Nb7Si (I4/mmm)

This crystal was derived from V7Si (I4/mmm) by replacing V by Nb.

Method
VASP relaxed the cell in r2SCAN, with PBE PAW potentials (Si, Nb_sv), a 500 eV cutoff, Gaussian smearing of 0.1 eV. A copy was also relaxed with PBEsol (VASP), the machine-learned potential MACE-MPA-0 and LAK (VASP).

Computing times, on virtual CPUs of a shared AMD EPYC server
Method | k-points | One run
r2SCAN (VASP) | 9×9×9 | 4.8 min on 2 CPUs
PBEsol (VASP) | 9×9×9 | 2.6 min on 2 CPUs
LAK (VASP) | 9×9×9 | 3 min on 8 CPUs
MACE-MPA-0 | n/a | under 1 s on 1 CPU
One run is the wall time to compute the 8-atom cell from scratch, at fixed geometry with those k-points, plus any analysis of its bands, orbitals and charges, which differs between methods.

Optical values are for the mean permittivity over polarisations, from direct transitions, broadened by 0.1 eV or more, and lack excitons, local fields and phonons. They have a k-mesh of their own (14×14×14), which can leave them a few per cent off. Free electrons have Gaussian fillings of 0.2 eV here, and an assumed damping of 0.1 eV. In tests on known metals, the reflectance of orange or red light was typically 5 points off, but up to 30 in coloured ones such as copper and gold. In tests on known crystals, the index and extinction at 193 nm were typically 0.1 off, and at times 0.6. The density of states is a broadened average over interpolated bands, and can be 20% or more from the value at the Fermi level itself.

Structure
The crystal is tetragonal (I4/mmm). Its primitive cell in extended XYZ format, in Å:
8
Lattice="0 -4.6407 0 -4.6407 0 0 2.3203 -2.3203 -6.4672" pbc="T T T"
Si -2.32 -2.32 0
Nb 0 0 0
Nb -2.32 -2.32 -3.212
Nb 0 -4.641 -3.255
Nb -2.32 -4.641 -4.852
Nb 0 -2.32 -1.615
Nb 0 -2.32 -4.852
Nb -2.32 -4.641 -1.615

Properties
Property | r2SCAN | PBEsol | MACE-MPA-0 | LAK
Formation energy (eV/atom) | −0.097 | −0.104 | −0.098 | −0.084
Volume per atom (Å³) | 17.41 | 16.95 | 17.39 | 18.25
Reflectance at 589 nm (%) | 63.1 | 64.0 | n/a | n/a
Refractive index at 589 nm | 2.64 | 2.81 | n/a | n/a
Extinction coefficient at 193 nm | 2.94 | 2.89 | n/a | n/a
Bulk modulus (GPa) | n/a | n/a | 191 | n/a
Density of states at E_F (states/eV per atom) | 1.06 | 1.05 | n/a | 1.12

It has no band gap in r2SCAN, and the states at the Fermi level are mainly Nb d.

Stability
At 0 K, MACE-MPA-0 finds no imaginary vibration in a supercell of 64 atoms.